Relaxed structures: BaAl4

The outermost plane of Al on both faces of a (100) film of BaAl4 was replaced by Zn, In or Pb. The film has 20 atoms in its cell. They relaxed, at the in-plane lattice that an earlier step gave it.

A (100) film of BaAl4, about 9 Å thick, relaxed in PBE (GPAW):
20
Lattice="11.3256 0 0 0 4.5801 0 0 0 19.8602" pbc="T T F"
Al 1.355 2.29 6.42
Ba 5.663 2.29 6.377
Al 9.971 2.29 6.42
Al 2.74 0 6.595
Al 8.586 0 6.595
Ba 0 0 8.82
Al 4.32 0 8.751
Al 7.005 0 8.751
Al 2.791 2.29 8.764
Al 8.535 2.29 8.764
Ba 5.663 2.29 11.04
Al 2.872 0 11.096
Al 8.454 0 11.096
Al 1.343 2.29 11.109
Al 9.983 2.29 11.109
Al 2.923 2.29 13.265
Al 8.403 2.29 13.265
Al 4.308 0 13.44
Al 7.018 0 13.44
Ba 0 0 13.484

A (100) film of BaAl4, about 9 Å thick, with Zn for the outermost Al, relaxed in PBE (GPAW):
20
Lattice="11.3256 0 0 0 4.5801 0 0 0 20.1067" pbc="T T F"
Zn 1.338 2.29 6.619
Ba 5.663 2.29 6.638
Zn 9.988 2.29 6.619
Zn 2.788 0 6.808
Zn 8.537 0 6.808
Ba 0 0 8.773
Al 4.314 0 8.942
Al 7.012 0 8.942
Al 2.868 2.29 8.904
Al 8.457 2.29 8.904
Al 2.795 0 11.203
Al 8.531 0 11.203
Al 1.349 2.29 11.165
Al 9.976 2.29 11.165
Ba 5.663 2.29 11.334
Zn 2.874 2.29 13.298
Zn 8.451 2.29 13.298
Ba 0 0 13.469
Zn 4.325 0 13.488
Zn 7.001 0 13.488

A (100) film of BaAl4, about 9 Å thick, with In for the outermost Al, relaxed in PBE (GPAW):
20
Lattice="11.3256 0 0 0 4.5801 0 0 0 20.1067" pbc="T T F"
In 3.071 0 6.283
In 8.254 0 6.283
In 1.412 2.29 6.364
In 9.914 2.29 6.364
Ba 5.663 2.29 6.477
Ba 0 0 8.874
Al 4.312 0 8.886
Al 7.013 0 8.886
Al 2.822 2.29 8.911
Al 8.504 2.29 8.911
Al 2.841 0 11.196
Al 8.485 0 11.196
Al 1.35 2.29 11.22
Ba 5.663 2.29 11.233
Al 9.975 2.29 11.22
Ba 0 0 13.629
In 4.251 0 13.742
In 7.075 0 13.742
In 2.591 2.29 13.824
In 8.734 2.29 13.824

A (100) film of BaAl4, about 9 Å thick, with Pb for the outermost Al, relaxed in PBE (GPAW):
20
Lattice="11.3256 0 0 0 4.5801 0 0 0 20.1067" pbc="T T F"
Pb 1.504 2.29 5.626
Pb 9.821 2.29 5.626
Pb 3.173 0 6.546
Pb 8.153 0 6.546
Ba 5.663 2.29 6.743
Ba 0 0 8.617
Al 2.867 2.29 8.791
Al 8.458 2.29 8.791
Al 4.345 0 9.195
Al 6.981 0 9.195
Al 1.318 2.29 10.912
Al 10.007 2.29 10.912
Al 2.795 0 11.316
Al 8.53 0 11.316
Ba 5.663 2.29 11.489
Ba 0 0 13.364
Pb 2.49 2.29 13.561
Pb 8.836 2.29 13.561
Pb 4.159 0 14.481
Pb 7.167 0 14.481
